Relaxed structures: AgCdSb

In AgCdSb, one Sb atom in 8 was replaced by Si, S or Sn. All runs used one cell of 24 atoms, in which the atoms and the lattice relaxed.

Si substituting for Sb in AgCdSb (F-43m), 1 in 8, relaxed in PBE (VASP):
{"group": "F-43m", "cell": {"a": 13.282}, "sites": [["Ag", "16e", 0.118, 0.118, 0.882], ["Ag", "16e", 0.125, 0.125, 0.375], ["Cd", "4c", 0.25, 0.25, 0.25], ["Cd", "4d", 0.25, 0.25, 0.75], ["Cd", "24f", 0, 0, 0.2486], ["Sb", "4b", 0, 0, 0.5], ["Sb", "24g", 0.0019, 0.25, 0.75], ["Si", "4a", 0, 0, 0]]}

S substituting for Sb in AgCdSb (F-43m), 1 in 8, relaxed in PBE (VASP):
{"group": "F-43m", "cell": {"a": 13.313}, "sites": [["Ag", "16e", 0.1221, 0.1221, 0.8779], ["Ag", "16e", 0.1256, 0.1256, 0.3744], ["Cd", "4c", 0.25, 0.25, 0.25], ["Cd", "4d", 0.25, 0.25, 0.75], ["Cd", "24f", 0, 0, 0.252], ["S", "4a", 0, 0, 0], ["Sb", "4b", 0, 0, 0.5], ["Sb", "24g", 0.0006, 0.25, 0.75]]}

Sn substituting for Sb in AgCdSb (F-43m), 1 in 8, relaxed in PBE (VASP):
{"group": "F-43m", "cell": {"a": 13.363}, "sites": [["Ag", "16e", 0.1246, 0.1246, 0.3754], ["Ag", "16e", 0.125, 0.125, 0.875], ["Cd", "4c", 0.25, 0.25, 0.25], ["Cd", "4d", 0.25, 0.25, 0.75], ["Cd", "24f", 0, 0, 0.2482], ["Sb", "4b", 0, 0, 0.5], ["Sb", "24g", 0.0001, 0.25, 0.75], ["Sn", "4a", 0, 0, 0]]}
